Computed properties of Ba2Zn2SiPb (P-6m2)

This crystal was modelled from Ba2Zn2SiSn (P-6m2) by replacing Sn by Pb.

r2SCAN: meta-GGA DFT (our DFT code), gave the structure
HSE06: hybrid DFT (our DFT code), relaxed for itself
PBEsol: plane-wave DFT (our DFT code), relaxed for itself
MACE-MPA-0: machine-learned potential, relaxed for itself

Computing times, on virtual CPUs of a shared AMD EPYC server
Method | k-points | One run
r2SCAN (our DFT code) | 10×10×4 | 57 s on 1 CPU
PBEsol (our DFT code) | 10×10×4 | 43 s on 1 CPU
LAK (VASP) | 10×10×4 | not given
mBEEF (VASP) | 10×10×4 | not given
HSE06 (our DFT code) | 8×8×3 | 42 s on 4 CPUs
MACE-MPA-0 | n/a | under 1 s on 1 CPU
One run is the wall time to compute the 6-atom cell from scratch, at fixed geometry with those k-points, plus any analysis of its bands, orbitals and charges, which differs between methods.

HSE06 tends to make a metal's bands too wide and its moments too large, so a GGA is often nearer to measurement. The density of states is a broadened average over interpolated bands, and can be 20% or more from the value at the Fermi level itself.

data_Ba2Zn2SiPb
_symmetry_space_group_name_H-M 'P-6m2'
_symmetry_Int_Tables_number 187
_cell_length_a 4.574
_cell_length_b 4.574
_cell_length_c 9.95
_cell_angle_alpha 90
_cell_angle_beta 90
_cell_angle_gamma 120
loop_
_atom_site_label
_atom_site_fract_x
_atom_site_fract_y
_atom_site_fract_z
Si1 0.6667 0.3333 0
Zn1 0.3333 0.6667 0
Zn2 0.6667 0.3333 0.5
Pb1 0.3333 0.6667 0.5
Ba1 0 0 0.2373

Property | r2SCAN | HSE06 | PBEsol | MACE-MPA-0
Formation energy (eV/atom) | −0.476 | −0.431 | −0.373 | −0.346
Volume per atom (Å³) | 30.04 | 30.25 | 28.91 | 30.72
Bulk modulus (GPa) | n/a | 39 | 42 | 36
Density of states at E_F (states/eV per atom) | 0.28 | 0.24 | 0.37 | n/a
Shear modulus (GPa) | n/a | 26 | 26 | 18
Debye temperature from elasticity (K) | n/a | 224 | 222 | 188
Highest phonon at Γ (cm⁻¹) | 214 | 213 | 218 | 186

It has no band gap in r2SCAN, and the states at the Fermi level are mainly Ba d and Zn p. It has none in HSE06 either.

At 0 K, r2SCAN finds no imaginary vibration at the zone centre.